Relaxed structures: SnSi5C6

In SnSi5C6, one Si atom in 10 (site 1 of 5) was replaced by Al, P or Ga. All runs used one cell of 24 atoms, in which the atoms and the lattice relaxed.

Al substituting for Si (site 1 of 5) in SnSi5C6 (Pm), 1 in 10, relaxed in PBEsol (VASP):
24
Lattice="0 -6.3136 0 5.5116 -3.1568 0.0211 0.026 -3.1568 7.8098" pbc="T T T"
C 5.358 -3.157 0.073
C 2.92 -7.889 0.182
C 2.92 -4.738 0.182
Si 5.511 -9.47 1.979
Al 5.496 -6.314 1.968
Si 2.791 -7.875 2.057
Si 2.791 -4.752 2.057
C 0.951 -7.834 2.581
C 0.951 -4.793 2.581
C 3.711 -9.47 2.665
C 3.636 -6.314 2.698
Si 0.917 -7.881 4.459
Si 0.917 -4.747 4.459
Si 3.713 -9.47 4.552
Si 3.699 -6.314 4.551
C 1.852 -3.157 5.008
C 1.851 -6.314 5.052
C 4.605 -7.883 5.228
C 4.605 -4.744 5.228
Sn 1.849 -9.47 7.141
Si 4.613 -11.046 7.171
Si 4.613 -7.894 7.171
Sn 1.844 -6.314 7.166
C 5.363 -9.47 7.801

P substituting for Si (site 1 of 5) in SnSi5C6 (Pm), 1 in 10, relaxed in PBEsol (VASP):
24
Lattice="0 -6.2937 0 5.4726 -3.1468 -0.0033 -0.0083 -3.1468 7.7198" pbc="T T T"
C 2.888 -7.87 0.148
C 5.336 -6.294 0.115
C 2.888 -4.717 0.148
C 5.329 -3.147 0.056
Si 5.415 -9.441 1.914
P 5.44 -6.294 1.917
Si 2.773 -7.891 1.987
Si 2.773 -4.696 1.987
C 0.865 -4.678 2.503
C 0.865 -1.615 2.503
C 3.668 -9.441 2.625
C 3.718 -6.294 2.602
Si 0.879 -7.879 4.423
Si 0.879 -4.708 4.423
Si 3.662 -9.441 4.5
Si 3.682 -6.294 4.505
C 1.819 -6.294 4.893
C 1.818 -3.147 4.939
C 4.561 -11.006 5.177
C 4.561 -7.875 5.177
Sn 1.813 -6.294 7.037
Si 4.543 -11.024 7.115
Sn 1.809 -9.441 7.061
Si 4.543 -7.858 7.115

Ga substituting for Si (site 1 of 5) in SnSi5C6 (Pm), 1 in 10, relaxed in PBEsol (VASP):
24
Lattice="0 -6.3218 0 5.5121 -3.1609 0.02 0.0244 -3.1609 7.812" pbc="T T T"
C 5.36 -3.161 0.07
C 2.918 -7.899 0.18
C 2.918 -4.745 0.18
Si 5.508 -9.483 1.975
Ga 5.499 -6.322 1.965
Si 2.792 -7.889 2.051
Si 2.792 -4.755 2.051
C 0.954 -7.833 2.588
C 0.954 -4.81 2.588
C 3.71 -9.483 2.665
C 3.622 -6.322 2.701
Si 0.918 -7.89 4.467
Si 0.918 -4.753 4.467
Si 3.711 -9.483 4.553
Si 3.698 -6.322 4.556
C 1.851 -3.161 5.009
C 1.852 -6.322 5.053
C 4.605 -7.893 5.228
C 4.605 -4.75 5.228
Sn 1.85 -9.483 7.145
Si 4.609 -11.064 7.172
Si 4.609 -7.901 7.172
Sn 1.848 -6.322 7.17
C 5.362 -9.483 7.789
